Computed properties of Sc2LiAgHf2Se8 (Imm2)

This crystal was derived from ScCuHfSe4 (Imma) by replacing Cu by Li, then replacing 50% of the Li by Ag in an ordered pattern.

Method
HSE06: hybrid DFT (VASP), gave the structure
r2SCAN: meta-GGA DFT (VASP), relaxed for itself

Computing times, on virtual CPUs of a shared Intel Xeon server
Method | k-points | One run
HSE06 (VASP) | 2×2×2 | 6.4 min on 16 CPUs
r2SCAN (VASP) | 5×5×5 | 6.5 min on 8 CPUs
LAK (VASP) | 5×5×5 | 16 min on 4 CPUs
r2SCAN0 (VASP) | 3×3×3 | 17 min on 16 CPUs
One run is the wall time to compute the 14-atom cell from scratch, at fixed geometry with those k-points, plus any analysis of its bands, orbitals and charges, which differs between methods. Semilocal runs correct the energies, forces and stresses of HSE06 (VASP) for a coarse k-mesh, and a single run's time leaves them out.

The HSE06 k-mesh is coarse, which can put its gap about 0.05 eV off.

Structure
The crystal is orthorhombic (Imm2). Its primitive cell in POSCAR format:
Sc2LiAgHf2Se8
1.0
-3.911 3.9614 5.5798
3.911 -3.9614 5.5798
3.911 3.9614 -5.5798
Sc Ag Li Se Hf
2 1 1 8 2
Direct
0.5023 0.0005 0.5018
0.9986 0.0005 0.9982
0.3713 0.6213 0.75
0.6291 0.3791 0.25
0.7629 0.2461 0.5168
0.2368 0.7566 0.4802
0.2293 0.2461 0.9832
0.7763 0.7566 0.0198
0.7612 0.2495 0.9883
0.2364 0.7552 0.0188
0.7612 0.7729 0.5117
0.2364 0.2176 0.4812
0.999 0.498 0.999
0.999 0 0.501

Stability
At 0 K, the machine-learned potential PET-MAD-S 1.6 finds no imaginary vibration at the zone centre.

Properties
Band gap (eV): HSE06 gives 1.40, r2SCAN gives 0.93
Formation energy (eV/atom): HSE06 gives −1.554, r2SCAN gives −1.565
Volume per atom (Å³): HSE06 gives 24.70, r2SCAN gives 24.67

In HSE06 the gap is direct; the valence edge is mainly Se p; the conduction edge is mainly Hf d. r2SCAN0 typically makes a semiconductor's gap 0.7 eV too wide. The hybrid r2SCAN0 in the program VASP disagrees on the band gap, giving 2.28 eV. SG4 typically makes a semiconductor's gap 1.2 eV too narrow. SG4 in the program VASP disagrees on the band gap, giving 0.47 eV.